Relaxed structures: FeNi2

One point defect at a time was put into FeNi2: Fe vacancy; Fe-on-Ni antisite. The perfect cell has 27 atoms. Its lattice was held, and the atoms relaxed.

FeNi2 (P-3m1), spin-polarized, relaxed in r2SCAN:
{"group": "P-3m1", "cell": {"a": 2.49, "c": 6.119}, "sites": [["Fe", "1a", 0, 0, 0], ["Ni", "2d", "1/3", "2/3", 0.6669]]}

A neutral Fe vacancy in FeNi2 (P-3m1), 27-atom cell, spin-polarized, relaxed in r2SCAN:
{"group": "R-3m", "cell": {"a": 7.469, "c": 18.356}, "sites": [["Fe", "6c", 0, 0, 0.3348], ["Fe", "18f", 0, 0.3251, 0], ["Ni", "18h", 0.1091, 0.5545, 0.2218], ["Ni", "18h", 0.11, 0.555, 0.8903], ["Ni", "18h", 0.1109, 0.2217, 0.8892]]}

A neutral Fe vacancy in FeNi2 (P-3m1), 27-atom cell, spin-polarized, relaxed in PBEsol:
{"group": "R-3m", "cell": {"a": 7.389, "c": 18.193}, "sites": [["Fe", "6c", 0, 0, 0.3342], ["Fe", "18f", 0, 0.3276, 0], ["Ni", "18h", 0.1096, 0.5548, 0.2224], ["Ni", "18h", 0.1107, 0.2215, 0.8899], ["Ni", "18h", 0.111, 0.5555, 0.8898]]}

A neutral Fe-on-Ni antisite in FeNi2 (P-3m1), 27-atom cell, spin-polarized, relaxed in r2SCAN:
{"group": "R3m", "cell": {"a": 7.469, "c": 18.356}, "sites": [["Fe", "3a", 0, 0, 0.997], ["Fe", "9b", 0.2216, 0.4431, 0.7793], ["Fe", "9b", 0.2219, 0.1109, 0.7778], ["Fe", "9b", 0.2221, 0.4442, 0.1106], ["Ni", "3a", 0, 0, 0.333], ["Ni", "3a", 0, 0, 0.6669], ["Ni", "9b", 0.1087, 0.5543, 0.5554], ["Ni", "9b", 0.1105, 0.5552, 0.8894], ["Ni", "9b", 0.1108, 0.2217, 0.5552], ["Ni", "18c", 0.0007, 0.3334, 0.6667]]}

A neutral Fe-on-Ni antisite in FeNi2 (P-3m1), 27-atom cell, spin-polarized, relaxed in PBEsol:
{"group": "R3m", "cell": {"a": 7.389, "c": 18.193}, "sites": [["Fe", "3a", 0, 0, 0.0018], ["Fe", "9b", 0.1106, 0.5553, 0.2225], ["Fe", "9b", 0.1108, 0.2217, 0.2224], ["Fe", "9b", 0.111, 0.5555, 0.5545], ["Ni", "3a", 0, 0, 0.3331], ["Ni", "3a", 0, 0, 0.6664], ["Ni", "9b", 0.2216, 0.4433, 0.7783], ["Ni", "9b", 0.2219, 0.1109, 0.4451], ["Ni", "9b", 0.222, 0.444, 0.4443], ["Ni", "18c", 0.0002, 0.3327, 0.9996]]}
